Relaxed structures: MoRuCoAl9

In MoRuCoAl9, one Co atom in 4 was replaced by Fe, Ni or Au. All runs used one cell of 48 atoms, in which the atoms and the lattice relaxed.

MoRuCoAl9 (R3), spin-polarized, relaxed in r2SCAN:
{"group": "R3", "cell": {"a": 4.848, "c": 25.488}, "sites": [["Al", "3a", 0, 0, 0.1691], ["Al", "3a", 0, 0, 0.3308], ["Al", "3a", 0, 0, 0.8324], ["Al", "9b", 0.0003, 0.3374, 0.4127], ["Al", "9b", 0.0127, 0.6531, 0.254], ["Co", "3a", 0, 0, 0.6701], ["Mo", "3a", 0, 0, 0.4987], ["Ru", "3a", 0, 0, 0.9989]]}

MoRuCoAl9 (R3), spin-polarized, relaxed in HSE06 (doubtful):
{"group": "R3", "cell": {"a": 4.865, "c": 25.691}, "sites": [["Al", "3a", 0, 0, 0.169], ["Al", "3a", 0, 0, 0.3308], ["Al", "3a", 0, 0, 0.8313], ["Al", "9b", 0.0076, 0.6525, 0.2528], ["Al", "9b", 0.0078, 0.3336, 0.0803], ["Co", "3a", 0, 0, 0.6713], ["Mo", "3a", 0, 0, 0.5001], ["Ru", "3a", 0, 0, 0.9984]]}

Fe substituting for Co in MoRuCoAl9 (R3), 1 in 4, spin-polarized, relaxed in r2SCAN (doubtful: the cells may differ in a second way, such as a distortion that only some of them made, so their differences needn't come from the stated change):
{"group": "R3", "cell": {"a": 9.729, "c": 25.452}, "sites": [["Al", "3a", 0, 0, 0.3318], ["Al", "3a", 0, 0, 0.6695], ["Al", "3a", 0, 0, 0.8313], ["Al", "9b", 0.0008, 0.5001, 0.3324], ["Al", "9b", 0.0009, 0.3304, 0.9126], ["Al", "9b", 0.0009, 0.8333, 0.2461], ["Al", "9b", 0.001, 0.8312, 0.9133], ["Al", "9b", 0.0028, 0.8361, 0.5793], ["Al", "9b", 0.0115, 0.6714, 0.4206], ["Al", "9b", 0.0166, 0.1736, 0.4204], ["Al", "9b", 0.1601, 0.4866, 0.4211], ["Al", "9b", 0.162, 0.0062, 0.0867], ["Al", "9b", 0.1637, 0.3389, 0.1638], ["Al", "9b", 0.1671, 0.3345, 0.0025], ["Co", "9b", 0.1659, 0.8274, 0.5038], ["Fe", "3a", 0, 0, 0.1709], ["Mo", "3a", 0, 0, 0.9987], ["Mo", "9b", 0.1668, 0.8329, 0.3319], ["Ru", "3a", 0, 0, 0.4989], ["Ru", "9b", 0.1655, 0.83, 0.8319]]}

Fe substituting for Co in MoRuCoAl9 (R3), 1 in 4, spin-polarized, relaxed in PBEsol:
{"group": "R3", "cell": {"a": 9.715, "c": 25.375}, "sites": [["Al", "3a", 0, 0, 0.3325], ["Al", "3a", 0, 0, 0.6695], ["Al", "3a", 0, 0, 0.8304], ["Al", "9b", 0.0022, 0.3353, 0.579], ["Al", "9b", 0.0037, 0.8357, 0.5792], ["Al", "9b", 0.0144, 0.673, 0.4209], ["Al", "9b", 0.0151, 0.1738, 0.4209], ["Al", "9b", 0.159, 0.4854, 0.421], ["Al", "9b", 0.1595, 0.0066, 0.0874], ["Al", "9b", 0.1647, 0.6673, 0.579], ["Al", "9b", 0.166, 0.1652, 0.246], ["Al", "9b", 0.1666, 0.3336, 0.6657], ["Al", "9b", 0.1666, 0.8332, 0.0026], ["Al", "9b", 0.1677, 0.8322, 0.1638], ["Co", "9b", 0.1678, 0.3356, 0.5038], ["Fe", "3a", 0, 0, 0.1705], ["Mo", "3a", 0, 0, 0.9982], ["Mo", "9b", 0.1667, 0.8331, 0.3319], ["Ru", "3a", 0, 0, 0.499], ["Ru", "9b", 0.1673, 0.8326, 0.832]]}

Fe substituting for Co in MoRuCoAl9 (R3), 1 in 4, spin-polarized, relaxed in HSE06 (doubtful: the cells may be in different spin or electronic states, so their differences needn't come from the stated change):
{"group": "R3", "cell": {"a": 9.785, "c": 25.414}, "sites": [["Al", "3a", 0, 0, 0.1701], ["Al", "3a", 0, 0, 0.3305], ["Al", "3a", 0, 0, 0.8309], ["Al", "9b", 0.0006, 0.3364, 0.0795], ["Al", "9b", 0.0009, 0.5003, 0.8317], ["Al", "9b", 0.0016, 0.8316, 0.746], ["Al", "9b", 0.0025, 0.8338, 0.4133], ["Al", "9b", 0.0136, 0.6705, 0.9206], ["Al", "9b", 0.0186, 0.1724, 0.92], ["Al", "9b", 0.1571, 0.4843, 0.9211], ["Al", "9b", 0.162, 0.3387, 0.6629], ["Al", "9b", 0.1622, 0.0097, 0.5868], ["Al", "9b", 0.1652, 0.1645, 0.0795], ["Al", "9b", 0.1669, 0.3343, 0.5032], ["Co", "9b", 0.1644, 0.8287, 0.0043], ["Fe", "3a", 0, 0, 0.6715], ["Mo", "3a", 0, 0, 0.4987], ["Mo", "9b", 0.1668, 0.8328, 0.832], ["Ru", "3a", 0, 0, 0.9992], ["Ru", "9b", 0.1651, 0.8308, 0.3323]]}

Ni substituting for Co in MoRuCoAl9 (R3), 1 in 4, spin-polarized, relaxed in r2SCAN (doubtful: the cells may differ in a second way, such as a distortion that only some of them made, so their differences needn't come from the stated change):
{"group": "R3", "cell": {"a": 9.734, "c": 25.376}, "sites": [["Al", "3a", 0, 0, 0.1685], ["Al", "3a", 0, 0, 0.3305], ["Al", "3a", 0, 0, 0.6683], ["Al", "9b", 0.0006, 0.4997, 0.3305], ["Al", "9b", 0.0009, 0.3299, 0.0876], ["Al", "9b", 0.0012, 0.8355, 0.7545], ["Al", "9b", 0.0055, 0.66, 0.9126], ["Al", "9b", 0.0068, 0.1799, 0.2455], ["Al", "9b", 0.01, 0.162, 0.9128], ["Al", "9b", 0.1616, 0.3357, 0.503], ["Al", "9b", 0.1642, 0.6669, 0.7533], ["Al", "9b", 0.1662, 0.1657, 0.4212], ["Al", "9b", 0.1671, 0.8323, 0.0011], ["Al", "9b", 0.1732, 0.0149, 0.5792], ["Co", "9b", 0.0019, 0.5049, 0.8298], ["Mo", "3a", 0, 0, 0.0009], ["Mo", "9b", 0, 0.4998, 0.0015], ["Ni", "3a", 0, 0, 0.8299], ["Ru", "3a", 0, 0, 0.5011], ["Ru", "9b", 0.1641, 0.8298, 0.8343]]}

Ni substituting for Co in MoRuCoAl9 (R3), 1 in 4, spin-polarized, relaxed in PBEsol:
{"group": "R3", "cell": {"a": 9.724, "c": 25.325}, "sites": [["Al", "3a", 0, 0, 0.3321], ["Al", "3a", 0, 0, 0.6695], ["Al", "3a", 0, 0, 0.8305], ["Al", "9b", 0.0003, 0.5002, 0.6695], ["Al", "9b", 0.0008, 0.5007, 0.3321], ["Al", "9b", 0.0015, 0.8344, 0.579], ["Al", "9b", 0.0027, 0.3349, 0.579], ["Al", "9b", 0.0035, 0.5012, 0.8305], ["Al", "9b", 0.0138, 0.1733, 0.421], ["Al", "9b", 0.0146, 0.6742, 0.4211], ["Al", "9b", 0.1595, 0.4853, 0.4211], ["Al", "9b", 0.1615, 0.0095, 0.0873], ["Al", "9b", 0.1657, 0.6686, 0.579], ["Al", "9b", 0.1664, 0.1639, 0.2458], ["Co", "9b", 0.0032, 0.5014, 0.1703], ["Mo", "3a", 0, 0, 0.9989], ["Mo", "9b", 0.0001, 0.4999, 0.9987], ["Ni", "3a", 0, 0, 0.1704], ["Ru", "3a", 0, 0, 0.4988], ["Ru", "9b", 0.0017, 0.501, 0.499]]}

Ni substituting for Co in MoRuCoAl9 (R3), 1 in 4, spin-polarized, relaxed in HSE06 (doubtful: the cells may be in different spin or electronic states, so their differences needn't come from the stated change):
{"group": "R3", "cell": {"a": 9.786, "c": 25.316}, "sites": [["Al", "3a", 0, 0, 0.1698], ["Al", "3a", 0, 0, 0.3308], ["Al", "3a", 0, 0, 0.8313], ["Al", "9b", 0.0004, 0.3314, 0.4127], ["Al", "9b", 0.002, 0.5018, 0.8314], ["Al", "9b", 0.0024, 0.8334, 0.4135], ["Al", "9b", 0.0081, 0.4978, 0.3295], ["Al", "9b", 0.0142, 0.1713, 0.9208], ["Al", "9b", 0.0146, 0.6738, 0.9206], ["Al", "9b", 0.1572, 0.4854, 0.9209], ["Al", "9b", 0.1627, 0.0149, 0.5872], ["Al", "9b", 0.1658, 0.3335, 0.5035], ["Al", "9b", 0.1666, 0.1651, 0.7454], ["Al", "9b", 0.1677, 0.1637, 0.0787], ["Co", "9b", 0.1641, 0.8302, 0.0042], ["Mo", "3a", 0, 0, 0.4995], ["Mo", "9b", 0.0002, 0.4996, 0.4987], ["Ni", "3a", 0, 0, 0.671], ["Ru", "3a", 0, 0, 0.999], ["Ru", "9b", 0.0012, 0.5039, 0.9991]]}

Au substituting for Co in MoRuCoAl9 (R3), 1 in 4, spin-polarized, relaxed in r2SCAN (doubtful: the cells may differ in a second way, such as a distortion that only some of them made, so their differences needn't come from the stated change):
{"group": "R3", "cell": {"a": 9.771, "c": 25.482}, "sites": [["Al", "3a", 0, 0, 0.1692], ["Al", "3a", 0, 0, 0.6685], ["Al", "3a", 0, 0, 0.8303], ["Al", "9b", 0.0006, 0.8333, 0.5865], ["Al", "9b", 0.0011, 0.5005, 0.8308], ["Al", "9b", 0.0034, 0.6776, 0.7459], ["Al", "9b", 0.0035, 0.3366, 0.2543], ["Al", "9b", 0.0063, 0.1657, 0.4143], ["Al", "9b", 0.0086, 0.1799, 0.7456], ["Al", "9b", 0.0124, 0.4992, 0.6697], ["Al", "9b", 0.1593, 0.6677, 0.9195], ["Al", "9b", 0.166, 0.1629, 0.9207], ["Al", "9b", 0.1675, 0.3351, 0.5013], ["Al", "9b", 0.1743, 0.0199, 0.0799], ["Au", "3a", 0, 0, 0.3289], ["Co", "9b", 0.0025, 0.5067, 0.3296], ["Mo", "3a", 0, 0, 0.5003], ["Mo", "9b", 0.0009, 0.5003, 0.5011], ["Ru", "3a", 0, 0, 0.0016], ["Ru", "9b", 0.1679, 0.829, 0.3346]]}

Au substituting for Co in MoRuCoAl9 (R3), 1 in 4, spin-polarized, relaxed in PBEsol:
{"group": "R3", "cell": {"a": 9.765, "c": 25.409}, "sites": [["Al", "3a", 0, 0, 0.1695], ["Al", "3a", 0, 0, 0.3299], ["Al", "3a", 0, 0, 0.6688], ["Al", "9b", 0.0001, 0.3314, 0.0878], ["Al", "9b", 0.0005, 0.8257, 0.7523], ["Al", "9b", 0.0038, 0.8353, 0.088], ["Al", "9b", 0.0046, 0.6802, 0.2455], ["Al", "9b", 0.0064, 0.165, 0.9143], ["Al", "9b", 0.0093, 0.1818, 0.2452], ["Al", "9b", 0.0096, 0.5037, 0.1696], ["Al", "9b", 0.1661, 0.8327, 0.6641], ["Al", "9b", 0.1665, 0.1627, 0.4204], ["Al", "9b", 0.1672, 0.8328, 0.0014], ["Al", "9b", 0.174, 0.0181, 0.5797], ["Au", "3a", 0, 0, 0.8287], ["Co", "9b", 0.1692, 0.8297, 0.163], ["Mo", "3a", 0, 0, 0.0008], ["Mo", "9b", 0.0008, 0.5002, 0.0009], ["Ru", "3a", 0, 0, 0.5016], ["Ru", "9b", 0.169, 0.339, 0.8345]]}

Au substituting for Co in MoRuCoAl9 (R3), 1 in 4, spin-polarized, relaxed in HSE06 (doubtful: the cells may be in different spin or electronic states, so their differences needn't come from the stated change):
{"group": "R3", "cell": {"a": 9.817, "c": 25.443}, "sites": [["Al", "3a", 0, 0, 0.1692], ["Al", "3a", 0, 0, 0.3299], ["Al", "3a", 0, 0, 0.6699], ["Al", "9b", 0.0007, 0.8364, 0.4208], ["Al", "9b", 0.0011, 0.5004, 0.3302], ["Al", "9b", 0.0021, 0.3337, 0.7541], ["Al", "9b", 0.0027, 0.6797, 0.246], ["Al", "9b", 0.0072, 0.1814, 0.2457], ["Al", "9b", 0.009, 0.1653, 0.9141], ["Al", "9b", 0.0098, 0.4977, 0.1704], ["Al", "9b", 0.1576, 0.6683, 0.4198], ["Al", "9b", 0.1662, 0.1642, 0.0863], ["Al", "9b", 0.1675, 0.8323, 0.0019], ["Al", "9b", 0.173, 0.0209, 0.58], ["Au", "3a", 0, 0, 0.8281], ["Co", "9b", 0.0022, 0.506, 0.8291], ["Mo", "3a", 0, 0, 0.9999], ["Mo", "9b", 0.0007, 0.5004, 0.001], ["Ru", "3a", 0, 0, 0.5016], ["Ru", "9b", 0.1684, 0.8298, 0.8344]]}
